Crystal record: Ta2NbSi2 (P4/mbm)

Ta2NbSi2 was built from Nb3Si2 (P4/mbm) by replacing 66.7% of the Nb by Ta in an ordered pattern.

How was it computed?
Structure relaxed by r2SCAN in the program VASP. Also run on that structure: the hybrid HSE06 (VASP). Relaxed separately: PBEsol (VASP) and the machine-learned potential PET-OMAD-S.

Computing times, on virtual CPUs of a shared Intel Xeon server
Method | k-points | One run
r2SCAN (VASP) | 5×5×9 | not given
r2SCAN (GPAW) | 5×5×9 | 3.4 min on 2 CPUs
PBEsol (VASP) | 5×5×9 | not given
rSCAN (Quantum ESPRESSO) | 5×5×9 | not given
MS-B86bl (VASP) | 5×5×9 | not given
HSE06 (VASP) | 6×6×10 | not given
PET-OMAD-S | n/a | under 1 s on 1 CPU
One run is the wall time to compute the 10-atom cell from scratch, at fixed geometry with those k-points, plus any analysis of its bands, orbitals and charges, which differs between methods. HSE06 (VASP) takes its exact exchange from every second k-point along each axis.

HSE06 tends to make a metal's bands too wide and its moments too large, so a GGA is often nearer to measurement. The density of states is a broadened average over interpolated bands, and can be 20% or more from the value at the Fermi level itself.

What does the calculation predict?
Property | r2SCAN | HSE06 | PBEsol | PET-OMAD-S
Formation energy (eV/atom) | −0.614 | n/a | −0.629 | −0.666
Volume per atom (Å³) | 15.73 | n/a | 15.53 | 15.50
Bulk modulus (GPa) | 217 | n/a | 217 | 193
Density of states within 0.4 eV of E_F (states/eV per atom) | 0.51 | 0.42 | 0.56 | n/a
Shear modulus (GPa) | 123 | n/a | 121 | 108
Debye temperature from elasticity (K) | 445 | n/a | 441 | 417

It has no band gap in r2SCAN, and the states at the Fermi level are mainly Ta d and Nb d. It has none in HSE06 either.

What is known of its stability?
At 0 K, PBEsol finds no imaginary vibration at the zone centre. Its r2SCAN energy of mixing from Nb3Si2 and Ta3Si2 in the P4/mbm structure is +17 meV/atom.

Where are the atoms?
{"space_group": "P4/mbm (No. 127)", "abc_angstrom": [6.699, 6.699, 3.506], "angles": [90, 90, 90], "sites": [["Si", "4g", 0.1278, 0.3722, 0], ["Nb", "2a", 0, 0, 0], ["Ta", "4h", 0.3298, 0.1702, 0.5]]}